Relaxed structures: TiS

Shear strain was applied to TiS between [11-20] and [1-100]. The strain is the decrease of the right angle between them, in hundredths of a radian. Only the atoms relaxed in the strained cells.

TiS (P63/mmc), +1.5% shear strain between [11-20] and [1-100], relaxed in r2SCAN (our DFT code):
{"group": "P2_1/m", "cell": {"a": 3.246, "b": 6.416, "c": 3.267, "beta": 119.35}, "sites": [["S", "2e", 0.3334, 0.75, 0.6644], ["Ti", "2a", 0, 0, 0]]}

TiS (P63/mmc), +1.5% shear strain between [11-20] and [1-100], relaxed in PBEsol (our DFT code):
{"group": "P2_1/m", "cell": {"a": 3.186, "b": 6.407, "c": 3.207, "beta": 119.35}, "sites": [["S", "2e", 0.3334, 0.75, 0.6642], ["Ti", "2a", 0, 0, 0]]}

TiS (P63/mmc), +1.5% shear strain between [11-20] and [1-100], relaxed in vdW-DF2 (VASP):
{"group": "P2_1/m", "cell": {"a": 3.368, "b": 6.532, "c": 3.391, "beta": 119.35}, "sites": [["S", "2e", 0.3334, 0.75, 0.6644], ["Ti", "2a", 0, 0, 0]]}

TiS (P63/mmc), +1.5% shear strain between [11-20] and [1-100], relaxed in LDA (GPAW):
{"group": "P2_1/m", "cell": {"a": 3.164, "b": 6.355, "c": 3.185, "beta": 119.35}, "sites": [["S", "2e", 0.3334, 0.75, 0.6641], ["Ti", "2a", 0, 0, 0]]}

TiS (P63/mmc), +1.5% shear strain between [11-20] and [1-100], relaxed in HSE06 (our DFT code):
{"group": "P2_1/m", "cell": {"a": 3.192, "b": 6.449, "c": 3.213, "beta": 119.35}, "sites": [["S", "2e", 0.3334, 0.75, 0.6647], ["Ti", "2a", 0, 0, 0]]}

TiS (P63/mmc), +3% shear strain between [11-20] and [1-100], relaxed in r2SCAN (our DFT code):
{"group": "P2_1/m", "cell": {"a": 3.225, "b": 6.416, "c": 3.268, "beta": 118.71}, "sites": [["S", "2e", 0.3335, 0.75, 0.6621], ["Ti", "2a", 0, 0, 0]]}

TiS (P63/mmc), +3% shear strain between [11-20] and [1-100], relaxed in PBEsol (our DFT code):
{"group": "P2_1/m", "cell": {"a": 3.166, "b": 6.407, "c": 3.207, "beta": 118.71}, "sites": [["S", "2e", 0.3335, 0.75, 0.6617], ["Ti", "2a", 0, 0, 0]]}

TiS (P63/mmc), +3% shear strain between [11-20] and [1-100], relaxed in vdW-DF2 (VASP):
{"group": "P2_1/m", "cell": {"a": 3.347, "b": 6.532, "c": 3.391, "beta": 118.71}, "sites": [["S", "2e", 0.3334, 0.75, 0.6621], ["Ti", "2a", 0, 0, 0]]}

TiS (P63/mmc), +3% shear strain between [11-20] and [1-100], relaxed in LDA (GPAW):
{"group": "P2_1/m", "cell": {"a": 3.144, "b": 6.355, "c": 3.185, "beta": 118.71}, "sites": [["S", "2e", 0.3335, 0.75, 0.6615], ["Ti", "2a", 0, 0, 0]]}

TiS (P63/mmc), +3% shear strain between [11-20] and [1-100], relaxed in HSE06 (our DFT code):
{"group": "P2_1/m", "cell": {"a": 3.171, "b": 6.449, "c": 3.213, "beta": 118.71}, "sites": [["S", "2e", 0.3334, 0.75, 0.6625], ["Ti", "2a", 0, 0, 0]]}

TiS (P63/mmc), +4.5% shear strain between [11-20] and [1-100], relaxed in r2SCAN (our DFT code):
{"group": "P2_1/m", "cell": {"a": 3.204, "b": 6.416, "c": 3.268, "beta": 118.05}, "sites": [["S", "2e", 0.3336, 0.75, 0.6598], ["Ti", "2a", 0, 0, 0]]}

TiS (P63/mmc), +4.5% shear strain between [11-20] and [1-100], relaxed in PBEsol (our DFT code):
{"group": "P2_1/m", "cell": {"a": 3.145, "b": 6.407, "c": 3.208, "beta": 118.05}, "sites": [["S", "2e", 0.3337, 0.75, 0.6592], ["Ti", "2a", 0, 0, 0]]}

TiS (P63/mmc), +4.5% shear strain between [11-20] and [1-100], relaxed in vdW-DF2 (VASP):
{"group": "P2_1/m", "cell": {"a": 3.325, "b": 6.532, "c": 3.391, "beta": 118.05}, "sites": [["S", "2e", 0.3335, 0.75, 0.6598], ["Ti", "2a", 0, 0, 0]]}

TiS (P63/mmc), +4.5% shear strain between [11-20] and [1-100], relaxed in LDA (GPAW):
{"group": "P2_1/m", "cell": {"a": 3.123, "b": 6.355, "c": 3.186, "beta": 118.05}, "sites": [["S", "2e", 0.3337, 0.75, 0.6589], ["Ti", "2a", 0, 0, 0]]}

TiS (P63/mmc), +4.5% shear strain between [11-20] and [1-100], relaxed in HSE06 (our DFT code):
{"group": "P2_1/m", "cell": {"a": 3.15, "b": 6.449, "c": 3.213, "beta": 118.05}, "sites": [["S", "2e", 0.3335, 0.75, 0.6601], ["Ti", "2a", 0, 0, 0]]}
